Relaxed structures: MnFeP2

Films of MnFeP2 with (010) faces were cut to different thicknesses. Each has the bulk's composition, and bare surfaces. Indices refer to the conventional cell of the ordered crystal (Pmn21). The in-plane lattice was held at the bulk's, and all atoms relaxed.

The (010) surface of MnFeP2 (Pmn21), 5.2 Å film, spin-polarized, relaxed in PBEsol:
8
Lattice="5.7744 0 0 0 2.948 0 0 0 17.542" pbc="T T F"
P 0.398 1.474 6.557
Mn 3.989 1.474 7.406
Fe 1.763 0 7.521
P 5.398 0 8.407
P 2.511 1.474 9.135
Fe 4.651 1.474 10.021
Mn 1.102 0 10.136
P 3.285 0 10.985

The (010) surface of MnFeP2 (Pmn21), 10.4 Å film, spin-polarized, relaxed in PBEsol:
16
Lattice="5.7744 0 0 0 2.948 0 0 0 22.7202" pbc="T T F"
P 0.393 1.474 6.575
Mn 4.048 1.474 7.444
Fe 1.77 0 7.517
P 5.408 0 8.44
P 2.507 1.474 9.085
Fe 4.602 1.474 10.043
Mn 1.128 0 10.086
P 3.241 0 11.044
P 0.353 1.474 11.676
Mn 4.015 1.474 12.634
Fe 1.715 0 12.677
P 5.394 0 13.636
P 2.521 1.474 14.28
Fe 4.658 1.474 15.203
Mn 1.161 0 15.276
P 3.281 0 16.145

The (010) surface of MnFeP2 (Pmn21), 15.5 Å film, spin-polarized, relaxed in PBEsol:
24
Lattice="5.7744 0 0 0 2.948 0 0 0 27.8983" pbc="T T F"
P 0.399 1.474 6.573
Mn 4.052 1.474 7.445
Fe 1.775 0 7.518
P 5.413 0 8.439
P 2.513 1.474 9.087
Fe 4.609 1.474 10.039
Mn 1.132 0 10.083
P 3.251 0 11.046
P 0.352 1.474 11.681
Mn 4.03 1.474 12.636
Fe 1.726 0 12.66
P 5.396 0 13.646
P 2.509 1.474 14.252
Fe 4.613 1.474 15.239
Mn 1.143 0 15.262
P 3.239 0 16.217
P 0.363 1.474 16.852
Mn 4.019 1.474 17.815
Fe 1.722 0 17.859
P 5.4 0 18.811
P 2.526 1.474 19.459
Fe 4.662 1.474 20.381
Mn 1.165 0 20.454
P 3.286 0 21.326
